Relaxed structures: Fe3Co2Ni

In Fe3Co2Ni, every Fe atom was replaced by Cu or Ru. Each began in the structure of Fe3Co2Ni, and the atoms and the lattice relaxed within its symmetry.

Fe3Co2Ni (P-3m1), spin-polarized, relaxed in PBEsol (Quantum ESPRESSO):
{"group": "P-3m1", "cell": {"a": 3.959, "c": 4.851}, "sites": [["Co", "2d", "1/3", "2/3", 0.1709], ["Fe", "1a", 0, 0, 0], ["Fe", "2d", "1/3", "2/3", 0.6713], ["Ni", "1b", 0, 0, 0.5]]}

Cu3Co2Ni (P-3m1), spin-polarized, unstable to distortion according to a learned potential, relaxed in r2SCAN (VASP):
{"group": "P-3m1", "cell": {"a": 4.019, "c": 4.844}, "sites": [["Co", "2d", "1/3", "2/3", 0.1456], ["Cu", "1a", 0, 0, 0], ["Cu", "2d", "1/3", "2/3", 0.6496], ["Ni", "1b", 0, 0, 0.5]]}

Ru3Co2Ni (P-3m1), spin-polarized, unstable to distortion according to a learned potential, relaxed in PBEsol (Quantum ESPRESSO):
{"group": "P-3m1", "cell": {"a": 4.067, "c": 5.023}, "sites": [["Co", "2d", "1/3", "2/3", 0.2367], ["Ni", "1b", 0, 0, 0.5], ["Ru", "1a", 0, 0, 0], ["Ru", "2d", "1/3", "2/3", 0.7208]]}

Ru3Co2Ni (P-3m1), spin-polarized, unstable to distortion according to a learned potential, relaxed in r2SCAN (VASP) (doubtful):
{"group": "P-3m1", "cell": {"a": 4.132, "c": 5.052}, "sites": [["Co", "2d", "1/3", "2/3", 0.1751], ["Ni", "1b", 0, 0, 0.5], ["Ru", "1a", 0, 0, 0], ["Ru", "2d", "1/3", "2/3", 0.6718]]}

Ru3Co2Ni (P-3m1), held on the lattice of Fe3Co2Ni, spin-polarized, relaxed in PBEsol (Quantum ESPRESSO):
{"group": "P-3m1", "cell": {"a": 3.96, "c": 4.852}, "sites": [["Co", "2d", "1/3", "2/3", 0.1462], ["Ni", "1b", 0, 0, 0.5], ["Ru", "1a", 0, 0, 0], ["Ru", "2d", "1/3", "2/3", 0.6513]]}

Ru3Co2Ni (P-3m1), held on the lattice of Fe3Co2Ni, spin-polarized, relaxed in r2SCAN (VASP) (doubtful):
{"group": "P-3m1", "cell": {"a": 4.014, "c": 4.912}, "sites": [["Co", "2d", "1/3", "2/3", 0.1779], ["Ni", "1b", 0, 0, 0.5], ["Ru", "1a", 0, 0, 0], ["Ru", "2d", "1/3", "2/3", 0.6743]]}
